Relaxed structures: Cs2PbSnICl5

In Cs2PbSnICl5, every Cs atom was replaced by K or Tl. Each began in the structure of Cs2PbSnICl5, and the atoms and the lattice relaxed within its symmetry.

Tl2PbSnICl5 (Pmmm), held on the lattice of Cs2PbSnICl5, relaxed in PBE (VASP):
{"group": "Pmmm", "cell": {"a": 5.669, "b": 6.159, "c": 11.342}, "sites": [["Cl", "1d", 0.5, 0, 0.5], ["Cl", "1e", 0, 0.5, 0], ["Cl", "1g", 0, 0.5, 0.5], ["Cl", "2t", 0.5, 0.5, 0.2564], ["I", "1b", 0.5, 0, 0], ["Pb", "1f", 0.5, 0.5, 0], ["Sn", "1h", 0.5, 0.5, 0.5], ["Tl", "2q", 0, 0, 0.2721]]}
